Crystal record: Zr2Pt3S5Se5 (P3m1)

This crystal was built from Ti2Pt3S5Se5 (P3m1; itself made from PtSe2 by substitution) by replacing Ti by Zr.

r2SCAN+D3(BJ): meta-GGA DFT (VASP), gave the structure
HSE06+D3(BJ): hybrid DFT (VASP), at the r2SCAN+D3(BJ) geometry
rev-vdW-DF2: plane-wave DFT (VASP), relaxed for itself

Computing times, on virtual CPUs of a shared Intel Xeon server
Method | k-points | One run
r2SCAN+D3(BJ) (VASP) | 11×11×1 | not given
r2SCAN+D3(BJ) (GPAW) | 11×11×1 | 4.4 min on 6 CPUs
rev-vdW-DF2 (VASP) | 11×11×1 | not given
MS-B86bl (VASP) | 11×11×1 | not given
HSE06+D3(BJ) (VASP) | 10×10×1 | not given
One run is the wall time to compute the 15-atom cell from scratch, at fixed geometry with those k-points, plus any analysis of its bands, orbitals and charges, which differs between methods. HSE06+D3(BJ) (VASP) takes its exact exchange from every second k-point along each axis.

Spin-orbit coupling is left out of the properties listed below, though the crystal holds Pt. The formation energy's elemental references include the S8 molecule. The density of states is a broadened average over interpolated bands, and can be 20% or more from the value at the Fermi level itself.

Method | Band gap (eV) | Formation energy (eV/atom) | Volume per atom (Å³) | Density of states within 0.4 eV of E_F (states/eV per atom)
r2SCAN+D3(BJ) | 0.06 | −0.960 | 21.32 | n/a
HSE06+D3(BJ) | 0.19 | n/a | n/a | n/a
rev-vdW-DF2 | 0.00 | −0.862 | 21.08 | 0.22

The tight-binding model GFN1-xTB has no result, as it relaxes the crystal to another structure.

The crystal is trigonal (P3m1). Its primitive cell in POSCAR format:
Zr2Pt3S5Se5
1.0
3.667 0 0
-1.8335 3.1758 0
0 0 27.4583
S Zr Se Pt
5 2 5 3
Direct
0.3333 0.6667 0.0371
0.6667 0.3333 0.5595
0.6667 0.3333 0.7453
0.6667 0.3333 0.9318
0.3333 0.6667 0.8299
0 0 0.9846
0 0 0.2047
0.6667 0.3333 0.1458
0.6667 0.3333 0.3706
0.3333 0.6667 0.2638
0.3333 0.6667 0.4674
0.3333 0.6667 0.6503
0 0 0.4193
0 0 0.6026
0 0 0.7874